Trigonal In4Al3N7 from first principles

In4Al3N7 was derived from In4Ga3As7 (R3m; itself made from InAs by substitution) by replacing Ga by Al, then replacing As by P, then replacing P by N.

How was it computed?
HSE06: hybrid DFT, gave the structure
r2SCAN: meta-GGA DFT, relaxed for itself
r2SCAN+D3(BJ)-ATM+SOC: meta-GGA DFT, relaxed for itself

Computing times, on virtual CPUs of a shared AMD EPYC server
Method | k-points | One run
HSE06 | 9×9×9 | 68 s on 16 CPUs
r2SCAN | 9×9×9 | 3.5 min on 1 CPU
r2SCAN+D3(BJ)-ATM+SOC | 9×9×9 | 2.2 min on 4 CPUs
RS-DDH | 5×5×5 | 66 s on 4 CPUs
One run is the wall time to compute the 14-atom cell from scratch, at fixed geometry with those k-points, plus any analysis of its bands, orbitals and charges, which differs between methods. One run of RS-DDH leaves out the run for its permittivity.

Where are the atoms?
data_In4Al3N7
_symmetry_space_group_name_H-M 'R3m'
_symmetry_Int_Tables_number 160
_cell_length_a 3.332
_cell_length_b 3.332
_cell_length_c 57.816
_cell_angle_alpha 90
_cell_angle_beta 90
_cell_angle_gamma 120
loop_
_atom_site_label
_atom_site_fract_x
_atom_site_fract_y
_atom_site_fract_z
Al1 0 0 0.6765
Al2 0 0 0.8219
Al3 0 0 0.9674
N1 0 0 0.9999
N2 0 0 0.7086
N3 0 0 0.4267
N4 0 0 0.1457
N5 0 0 0.854
N6 0 0 0.5721
N7 0 0 0.291
In1 0 0 0.3898
In2 0 0 0.108
In3 0 0 0.5352
In4 0 0 0.2534

Al has 4 N at 1.86 to 2.01 Å; In has 4 N at 2.10 to 2.17 Å.

What does the calculation predict?
Method | Band gap (eV) | Formation energy (eV/atom) | Volume per atom (Å³) | Harmonic-mean electron mass (m_e)
HSE06 | 1.50 | −0.464 | 13.23 | n/a
r2SCAN | 0.77 | −0.615 | 13.31 | 0.130
r2SCAN+D3(BJ)-ATM+SOC | 0.78 | −0.648 | 13.22 | n/a

In HSE06 the gap is direct.

What is known of its stability?
At 0 K, PBEsol in a DFT program finds no imaginary vibration at the zone centre.